Relaxed structures: TiTaSb

Films of TiTaSb with (001) faces were cut to different thicknesses. Each has the bulk's composition, and bare surfaces. Indices refer to the conventional cell of the ordered crystal (I4/mmm). The in-plane lattice was held at the bulk's, and all atoms relaxed.

The (001) surface of TiTaSb (I4/mmm), 7.1 Å film, relaxed in r2SCAN:
6
Lattice="4.0336 0 0 0 4.0336 0 0 0 17.5225" pbc="T T F"
Sb 0 0 6.546
Ti 2.017 2.017 6.707
Ta 2.017 0 8.761
Ta 0 2.017 8.761
Ti 2.017 2.017 10.815
Sb 0 0 10.977

The (001) surface of TiTaSb (I4/mmm), 7.1 Å film, relaxed in PBEsol:
6
Lattice="3.9941 0 0 0 3.9941 0 0 0 17.5225" pbc="T T F"
Sb 0 0 6.553
Ti 1.997 1.997 6.713
Ta 1.997 0 8.761
Ta 0 1.997 8.761
Ti 1.997 1.997 10.81
Sb 0 0 10.969

The (001) surface of TiTaSb (I4/mmm), 7.1 Å film, relaxed in r2SCAN+SOC:
6
Lattice="4.037 0 0 0 4.037 0 0 0 17.5225" pbc="T T F"
Sb 0 0 6.554
Ti 2.019 2.019 6.715
Ta 2.019 0 8.761
Ta 0 2.019 8.761
Ti 2.019 2.019 10.807
Sb 0 0 10.968

The (001) surface of TiTaSb (I4/mmm), 14.3 Å film, relaxed in r2SCAN:
12
Lattice="4.0336 0 0 0 4.0336 0 0 0 24.6561" pbc="T T F"
Sb 0 0 6.533
Ti 2.017 2.017 6.661
Ta 2.017 0 8.761
Ta 0 2.017 8.761
Sb 0 0 10.87
Ti 2.017 2.017 10.977
Ti 0 0 13.679
Sb 2.017 2.017 13.786
Ta 2.017 0 15.895
Ta 0 2.017 15.895
Ti 0 0 17.995
Sb 2.017 2.017 18.123

The (001) surface of TiTaSb (I4/mmm), 14.3 Å film, relaxed in PBEsol:
12
Lattice="3.9941 0 0 0 3.9941 0 0 0 24.6561" pbc="T T F"
Sb 0 0 6.562
Ti 1.997 1.997 6.681
Ta 1.997 0 8.778
Ta 0 1.997 8.778
Sb 0 0 10.882
Ti 1.997 1.997 10.998
Ti 0 0 13.658
Sb 1.997 1.997 13.775
Ta 1.997 0 15.879
Ta 0 1.997 15.879
Ti 0 0 17.975
Sb 1.997 1.997 18.094

The (001) surface of TiTaSb (I4/mmm), 14.3 Å film, relaxed in r2SCAN+SOC:
12
Lattice="4.037 0 0 0 4.037 0 0 0 24.6561" pbc="T T F"
Sb 0 0 6.548
Ti 2.019 2.019 6.677
Ta 2.019 0 8.768
Ta 0 2.019 8.768
Sb 0 0 10.872
Ti 2.019 2.019 10.974
Ti 0 0 13.683
Sb 2.019 2.019 13.784
Ta 2.019 0 15.889
Ta 0 2.019 15.889
Ti 0 0 17.979
Sb 2.019 2.019 18.108

The (001) surface of TiTaSb (I4/mmm), 21.4 Å film, relaxed in r2SCAN:
18
Lattice="4.0336 0 0 0 4.0336 0 0 0 31.7898" pbc="T T F"
Sb 0 0 6.516
Ti 2.017 2.017 6.638
Ta 2.017 0 8.743
Ta 0 2.017 8.743
Sb 0 0 10.85
Ti 2.017 2.017 10.969
Ti 0 0 13.652
Sb 2.017 2.017 13.777
Ta 2.017 0 15.895
Ta 0 2.017 15.895
Sb 2.017 2.017 18.013
Ti 0 0 18.138
Ti 2.017 2.017 20.821
Sb 0 0 20.94
Ta 2.017 0 23.047
Ta 0 2.017 23.047
Ti 2.017 2.017 25.151
Sb 0 0 25.274

The (001) surface of TiTaSb (I4/mmm), 21.4 Å film, relaxed in PBEsol:
18
Lattice="3.9941 0 0 0 3.9941 0 0 0 31.7898" pbc="T T F"
Sb 0 0 6.56
Ti 1.997 1.997 6.675
Ta 1.997 0 8.776
Ta 0 1.997 8.776
Sb 0 0 10.878
Ti 1.997 1.997 11.007
Ti 0 0 13.648
Sb 1.997 1.997 13.782
Ta 1.997 0 15.895
Ta 0 1.997 15.895
Sb 1.997 1.997 18.007
Ti 0 0 18.141
Ti 1.997 1.997 20.782
Sb 0 0 20.912
Ta 1.997 0 23.014
Ta 0 1.997 23.014
Ti 1.997 1.997 25.115
Sb 0 0 25.229

The (001) surface of TiTaSb (I4/mmm), 21.4 Å film, relaxed in r2SCAN+SOC:
18
Lattice="4.037 0 0 0 4.037 0 0 0 31.7898" pbc="T T F"
Sb 0 0 6.538
Ti 2.019 2.019 6.663
Ta 2.019 0 8.757
Ta 0 2.019 8.757
Sb 0 0 10.859
Ti 2.019 2.019 10.973
Ti 0 0 13.661
Sb 2.019 2.019 13.781
Ta 2.019 0 15.895
Ta 0 2.019 15.895
Sb 2.019 2.019 18.009
Ti 0 0 18.129
Ti 2.019 2.019 20.816
Sb 0 0 20.931
Ta 2.019 0 23.033
Ta 0 2.019 23.033
Ti 2.019 2.019 25.127
Sb 0 0 25.252
